Relaxed structures: Sn3GeO8

In Sn3GeO8, every Sn atom was replaced by Si or Zr. Each began in the structure of Sn3GeO8, and the atoms and the lattice relaxed within its symmetry.

Si3GeO8 (Cmmm), relaxed in PBE (VASP):
{"group": "Cmmm", "cell": {"a": 6.046, "b": 6.098, "c": 5.5}, "sites": [["Ge", "2a", 0, 0, 0], ["O", "4i", 0, 0.3154, 0], ["O", "4j", 0, 0.3071, 0.5], ["O", "8o", 0.1977, 0, 0.262], ["Si", "2d", 0, 0, 0.5], ["Si", "4l", 0, 0.5, 0.2542]]}

Zr3GeO8 (Cmmm), relaxed in PBE (VASP):
{"group": "Cmmm", "cell": {"a": 6.773, "b": 6.797, "c": 6.383}, "sites": [["Ge", "2a", 0, 0, 0], ["O", "4g", 0.2091, 0.5, 0], ["O", "4h", 0.1931, 0.5, 0.5], ["O", "8n", 0, 0.1878, 0.2311], ["Zr", "2d", 0, 0, 0.5], ["Zr", "4l", 0, 0.5, 0.2432]]}

Zr3GeO8 (Cmmm), relaxed in r2SCAN (VASP):
{"group": "Cmmm", "cell": {"a": 6.713, "b": 6.738, "c": 6.355}, "sites": [["Ge", "2a", 0, 0, 0], ["O", "4g", 0.2113, 0.5, 0], ["O", "4h", 0.1929, 0.5, 0.5], ["O", "8n", 0, 0.1875, 0.2296], ["Zr", "2d", 0, 0, 0.5], ["Zr", "4l", 0, 0.5, 0.2426]]}

Zr3GeO8 (Cmmm), held on the lattice of Sn3GeO8, relaxed in PBE (VASP):
{"group": "Cmmm", "cell": {"a": 6.695, "b": 6.725, "c": 6.328}, "sites": [["Ge", "2a", 0, 0, 0], ["O", "4g", 0.2109, 0.5, 0], ["O", "4h", 0.1933, 0.5, 0.5], ["O", "8n", 0, 0.1883, 0.2307], ["Zr", "2d", 0, 0, 0.5], ["Zr", "4l", 0, 0.5, 0.2432]]}
